Trigonal CuCrC2O6 from first principles

The starting structure is that of LiVC2O6 (R-3), with V replaced by Cr, and Li replaced by Cu.

VASP relaxed the atoms and the lattice in PBE+U, with PBE PAW potentials (C, O, Cr_pv, Cu), a 520 eV cutoff, Gaussian smearing of 0.05 eV, U = 3.7 eV on Cr d and 6×6×6 k-points along the computed cell's own vectors. r2SCAN was run once at that geometry, with no U, from the same starting spins. Its potential for Cr has the 3p shell in the core. The spins are collinear and spin–orbit coupling is left out, so no moment has an orbital part. An atom's moment is the part within a sphere round it, so the atoms' moments needn't add up to the cell's. In a test, such moments on V to Ni lay typically 0.2 to 0.4 μB from measured ordered moments. In a test, a search of spin orders like the one below ended with antiparallel spins for three in four known antiferromagnets, and with parallel ones for seven in eight ferromagnets.

Computing times, on virtual CPUs of a shared server
Method | k-points | Work | Runs | Total CPU time
PBE+U (VASP) | 6×6×6 | 1 cell of 10 atoms, relaxed | 6 | 3.4 h
r2SCAN (VASP) | 6×6×6 | 1 cell of 10 atoms, fixed geometry | 1 | 20 min
A total includes any relaxation, mostly from another method's geometry, and further runs for band edges, spin states, other properties or references, whose cells and meshes can differ.

The PBE+U formation energy is against the pure elements, each relaxed by the same method but with no U on Cr. It includes the fitted corrections of Wang et al. (2021) that the Materials Project uses: −0.687 eV for each O and −1.999 eV for each Cr. In a test on known compounds, such values lay typically 0.05 eV per atom from measured enthalpies, and over 0.18 in one case of ten. It doesn't show whether the crystal is stable against other compounds.

Property | Method and value
Net spin moment of the 10-atom cell | PBE+U gives 3.00 μB, r2SCAN gives 3.00 μB
Formation energy | PBE+U gives −1.706 eV/atom
Volume | PBE+U gives 9.94 Å³ per atom

In PBE+U the state given has parallel spins, and a gap at the computed k-points. Its spins started with sizes of 4 μB on Cr and 1 μB on Cu. The crystal was first relaxed from a start with parallel spins, and two other patterns of signs were then tried at that geometry. The first state is the one given. The nearest other had antiparallel spins that cancel, and lay 3 meV per atom of Cr above it. So small a difference leaves the true order open. The relaxation kept the symmetry of the atoms and their starting spins. Any distortions of under 0.02 Å were then averaged out.

The crystal is trigonal, R-3 (No. 148, hexagonal axes), with a = 4.716 Å, c = 15.485 Å. These and the sites are of the conventional cell, and the computed one has 10 atoms.

Element | Site | Position | Spin moment in PBE+U (μB) | Spin moment in r2SCAN (μB)
C | 6c | 0, 0, 0.2424 | 0.01 | 0.02
O | 18f | 0.0183, 0.2842, 0.2435 | −0.02 | −0.01
Cr | 3b | 0, 0, 1/2 | 3.08 | 3.01
Cu | 3a | 0, 0, 0 | −0.08 | −0.08